Tetragonal LaRe2B2 from first principles

This crystal was derived from LaMn2B2 (I4/mmm) by replacing Mn by Ti, then replacing Ti by Re.

Method
The geometry is from r2SCAN (VASP, 520 eV cutoff) under symmetry constraints. Single-point runs followed with the hybrid HSE06 (VASP) and RPA@r2SCAN (VASP). Values from PBEsol (GPAW) follow a separate relaxation.

Computing times, on virtual CPUs of a shared Intel Xeon server
Method | k-points | One run
r2SCAN (VASP) | 10×10×10 | not given
r2SCAN (GPAW) | 10×10×10 | 7.2 min on 8 CPUs
PBEsol (GPAW) | 10×10×10 | 2.9 min on 6 CPUs
SCAN (VASP) | 10×10×10 | not given
OFR2 (VASP) | 10×10×10 | not given
HSE06 (VASP) | 8×8×8 | not given
RPA@r2SCAN (VASP) | n/a | not given
One run is the wall time to compute the 5-atom cell from scratch, at fixed geometry with those k-points, plus any analysis of its bands, orbitals and charges, which differs between methods. HSE06 (VASP) takes its exact exchange from every second k-point along each axis. The RPA's time for a cell covers about twenty starts of its program, on the primitive cell and several k-meshes, which count as one run.

The RPA's numerical error is about 5 meV per atom in a crystal with a clear gap and 15 in one without, or at times three times that, so it doesn't resolve smaller differences. HSE06 tends to make a metal's bands too wide and its moments too large, so a GGA is often nearer to measurement. The density of states is a broadened average over interpolated bands, and can be 20% or more from the value at the Fermi level itself.

Properties
Method | Formation energy (eV/atom) | Volume per atom (Å³) | Density of states at E_F (states/eV per atom)
r2SCAN | −0.262 | 17.19 | 0.43
HSE06 | n/a | n/a | 0.32
PBEsol | −0.140 | 16.72 | 0.50
RPA@r2SCAN | −0.139 | n/a | n/a

It has no band gap in r2SCAN, and the states at the Fermi level are mainly Re d. It has none in HSE06 either.

Stability
At 0 K, the machine-learned potential PET-OMat-S finds no imaginary vibration in a supercell of 40 atoms.

Structure
The crystal is tetragonal (I4/mmm). Its primitive cell in fractional coordinates:
a, b, c = 4.098, 4.098, 5.882 Å; α, β, γ = 69.61°, 110.39°, 90°
B 0.3089 0.6911 0.6179
B 0.6911 0.3089 0.3821
Re 0.25 0.25 0.5
Re 0.75 0.75 0.5
La 0 0 0